Monoclinic TaPtSe4 from first principles

The starting structure is that of PtSe2 (P-3m1), with 1/2 of the Pt replaced by Ta in one ordered arrangement.

PBE+D3(BJ): plane-wave DFT (VASP), gave the structure

Computing times, on virtual CPUs of a shared server
Method | k-points | One run
PBE+D3(BJ) (VASP) | 10×6×10 | 5 min on 1 CPU
One run is the wall time to compute the 6-atom cell from scratch, at fixed geometry with those k-points, plus any analysis of its bands, orbitals and charges, which differs between methods.

A machine-learned potential finds that this structure, once disturbed, distorts and gains at least 64 meV per atom. The density of states is a broadened average over interpolated bands, and can be 20% or more from the value at the Fermi level itself.

Property | PBE+D3(BJ)
Formation energy (eV/atom) | −0.445
Volume per atom (Å³) | 21.68
Density of states at E_F (states/eV per atom) | 0.55

It has no band gap in PBE+D3(BJ), and the states at the Fermi level are mainly Ta d and Pt d.

The crystal is monoclinic (C2/m). Its primitive cell in JSON:
{"lattice_angstrom": [[0.0, 3.6173, 0.0], [-3.0319, 0.0, 5.4611], [3.5267, -1.8087, 5.5093]], "species": ["Se", "Se", "Se", "Se", "Ta", "Pt"], "fractional": [[0.1295, 0.5354, 0.2589], [0.3676, 0.9589, 0.7352], [0.6324, 0.0411, 0.2648], [0.8705, 0.4646, 0.7411], [0.0, 0.0, 0.0], [0.5, 0.5, 0.0]]}